Relaxed structures: Ca2MgS3

In Ca2MgS3, a fraction x of the S atoms was replaced by Te. Every composition used one cell of 12 atoms with 6 of these sites, and the atoms and the lattice relaxed.

Ca2MgTeS2 (C2/c), unstable to distortion according to a learned potential, relaxed in PBEsol (our DFT code):
{"group": "C2/c", "cell": {"a": 7.099, "b": 12.144, "c": 7.061, "beta": 110.61}, "sites": [["Ca", "8f", 0.2246, 0.0929, 0.0044], ["Mg", "4d", 0.25, 0.25, 0.5], ["S", "4e", 0, 0.0901, 0.25], ["S", "4e", 0, 0.2534, 0.75], ["Te", "4e", 0, 0.4083, 0.25]]}

Ca2MgTeS2 (C2/c), unstable to distortion according to a learned potential, relaxed in HSE06 (our DFT code):
{"group": "C2/c", "cell": {"a": 7.172, "b": 12.265, "c": 7.133, "beta": 110.8}, "sites": [["Ca", "8f", 0.2253, 0.093, 0.0057], ["Mg", "4d", 0.25, 0.25, 0.5], ["S", "4e", 0, 0.0908, 0.25], ["S", "4e", 0, 0.2526, 0.75], ["Te", "4e", 0, 0.4063, 0.25]]}

Ca2MgTe2S (Immm), relaxed in LDA (VASP):
{"group": "Immm", "cell": {"a": 4.094, "b": 6.073, "c": 12.492}, "sites": [["Ca", "4i", 0, 0, 0.3514], ["Mg", "2a", 0, 0, 0], ["S", "2d", 0, 0.5, 0], ["Te", "4j", 0, 0.5, 0.3397]]}

Ca4Mg2Te5S (C2/m), unstable to distortion according to a learned potential, relaxed in PBEsol (our DFT code):
{"group": "C2/m", "cell": {"a": 7.5, "b": 12.82, "c": 7.484, "beta": 110.73}, "sites": [["Ca", "8j", 0.234, 0.1579, 0.7368], ["Mg", "4i", 0.2328, 0, 0.2541], ["S", "2c", 0, 0, 0.5], ["Te", "2b", 0, 0.5, 0], ["Te", "4g", 0, 0.1606, 0], ["Te", "4h", 0, 0.3452, 0.5]]}

Ca4Mg2Te5S (C2/m), unstable to distortion according to a learned potential, relaxed in HSE06 (our DFT code):
{"group": "C2/m", "cell": {"a": 7.588, "b": 12.95, "c": 7.576, "beta": 110.98}, "sites": [["Ca", "8j", 0.2331, 0.1574, 0.7361], ["Mg", "4i", 0.2372, 0, 0.2499], ["S", "2c", 0, 0, 0.5], ["Te", "2b", 0, 0.5, 0], ["Te", "4g", 0, 0.1589, 0], ["Te", "4h", 0, 0.3461, 0.5]]}

Ca2MgTe3 (Immm), relaxed in r2SCAN (our DFT code):
{"group": "Immm", "cell": {"a": 4.393, "b": 6.294, "c": 13.223}, "sites": [["Ca", "4i", 0, 0, 0.3317], ["Mg", "2a", 0, 0, 0], ["Te", "2d", 0, 0.5, 0], ["Te", "4j", 0, 0.5, 0.3444]]}

Ca2MgTe3 (Immm), relaxed in LDA (VASP):
{"group": "Immm", "cell": {"a": 4.299, "b": 6.147, "c": 12.927}, "sites": [["Ca", "4i", 0, 0, 0.3312], ["Mg", "2a", 0, 0, 0], ["Te", "2d", 0, 0.5, 0], ["Te", "4j", 0, 0.5, 0.3437]]}
